Relaxed structures: Rb2K2Cd2SnSi

In Rb2K2Cd2SnSi, every Cd atom was replaced by Mg, Zn or Pb. Each began in the structure of Rb2K2Cd2SnSi, and the atoms and the lattice relaxed within its symmetry.

Rb2K2Mg2SnSi (Amm2), relaxed in PBEsol (VASP):
{"group": "Amm2", "cell": {"a": 6.445, "b": 10.936, "c": 8.538}, "sites": [["K", "4e", 0.5, 0.1686, 0.2914], ["Mg", "4c", 0.2429, 0, 0.6382], ["Rb", "4d", 0, 0.1728, 0.0222], ["Si", "2a", 0, 0, 0.3978], ["Sn", "2b", 0.5, 0, 0.901]]}

Rb2K2Zn2SnSi (Amm2), relaxed in PBEsol (VASP):
{"group": "Amm2", "cell": {"a": 6.336, "b": 10.801, "c": 7.915}, "sites": [["K", "4e", 0.5, 0.1637, 0.3102], ["Rb", "4d", 0, 0.173, 0.0112], ["Si", "2a", 0, 0, 0.4042], ["Sn", "2b", 0.5, 0, 0.8814], ["Zn", "4c", 0.2285, 0, 0.6371]]}

Rb2K2Pb2SnSi (Amm2), unstable to distortion according to a learned potential, relaxed in PBEsol (VASP):
{"group": "Amm2", "cell": {"a": 7.258, "b": 10.933, "c": 8.096}, "sites": [["K", "4e", 0.5, 0.1893, 0.2971], ["Pb", "4c", 0.2879, 0, 0.6246], ["Rb", "4d", 0, 0.1729, 0.9937], ["Si", "2a", 0, 0, 0.425], ["Sn", "2b", 0.5, 0, 0.9467]]}

Rb2K2Mg2SnSi (Amm2), held on the lattice of Rb2K2Cd2SnSi, relaxed in r2SCAN (VASP):
{"group": "Amm2", "cell": {"a": 6.515, "b": 10.969, "c": 8.397}, "sites": [["K", "4e", 0.5, 0.1676, 0.2896], ["Mg", "4c", 0.242, 0, 0.6383], ["Rb", "4d", 0, 0.1716, 0.0239], ["Si", "2a", 0, 0, 0.3995], ["Sn", "2b", 0.5, 0, 0.8994]]}

Rb2K2Mg2SnSi (Amm2), held on the lattice of Rb2K2Cd2SnSi, relaxed in PBEsol (VASP):
{"group": "Amm2", "cell": {"a": 6.42, "b": 10.841, "c": 8.305}, "sites": [["K", "4e", 0.5, 0.1689, 0.2913], ["Mg", "4c", 0.2429, 0, 0.6385], ["Rb", "4d", 0, 0.1731, 0.0217], ["Si", "2a", 0, 0, 0.3935], ["Sn", "2b", 0.5, 0, 0.906]]}
